Computed properties of MnAuLi (I4mm)

MnAuLi was built from MnAuAg (I4mm) by replacing Ag by Li.

The geometry is from PBEsol (VASP, 520 eV cutoff) under symmetry constraints. Values from the machine-learned potential PET-OMat-S follow a separate relaxation.

Computing times, on virtual CPUs of a shared Intel Xeon server
Method | k-points | One run
PBEsol (VASP) | 11×11×11 | not given
rSCAN (GPAW) | 11×11×11 | 4.3 min on 4 CPUs
PET-OMat-S | n/a | under 1 s on 1 CPU
PBEsol+DMFT (w2dynamics) | 16×16×16 | not given
One run is the wall time to compute the 3-atom cell from scratch, at fixed geometry with those k-points, plus any analysis of its bands, orbitals and charges, which differs between methods. DMFT's k-points and times are for primitive cells, which can have fewer atoms, and one run covers its bands and all the iterations of its loop.

A machine-learned potential finds that this structure, once disturbed, distorts and gains at least 8 meV per atom. The formation energy's elemental references include antiferromagnetic fcc Mn. The anisotropy is the energy with the spins across an axis, as a mean over such directions, less that with them along it. Here that axis is the crystal's main axis of symmetry. It is the spin-orbit part alone, with no dipolar or shape energy, for a perfectly ordered crystal at 0 K, from the magnetic force theorem on a finer k-mesh than the one listed (in the first method, 20×20×20). In tests on 17 metals, PBEsol gave the measured sign for 16, but came within a factor of two for only 10. Bulk MnAuLi was computed with parallel spins. At its relaxed geometry under PBEsol, the lower of two antiparallel starts ends about 70 meV per magnetic atom higher, and no other order was tried.

{"space_group": "I4mm (No. 107)", "abc_angstrom": [3.269, 3.269, 8.343], "angles": [90, 90, 90], "sites": [["Mn", "2a", 0, 0, 0.0007], ["Li", "2a", 0, 0, 0.6753], ["Au", "2a", 0, 0, 0.3362]]}

Formation energy (eV/atom): PBEsol gives −0.024, PET-OMat-S gives −0.142
Spin moment per atom (μB): PBEsol gives 1.35
Volume per atom (Å³): PBEsol gives 14.86, PET-OMat-S gives 15.67
Magnetocrystalline anisotropy (positive for an easy axis), in meV/atom: PBEsol gives 0.022

It has no band gap in PBEsol. In GPAW, PBEsol gives a magnetocrystalline anisotropy (positive for an easy axis) of −0.008 meV/atom. Dynamical mean-field theory (PBEsol+DMFT in w2dynamics; U = 6 eV and J = 0.76 eV on Mn d) describes the paramagnet at 600 K. Such results depend on U and J. The paramagnet is a metal whose carriers scatter strongly off the large moments of Mn, so no mass enhancement is given. It has unscreened d moments of up to 3.8 μB.

At 0 K, PBEsol finds almost no stiffness against one strain.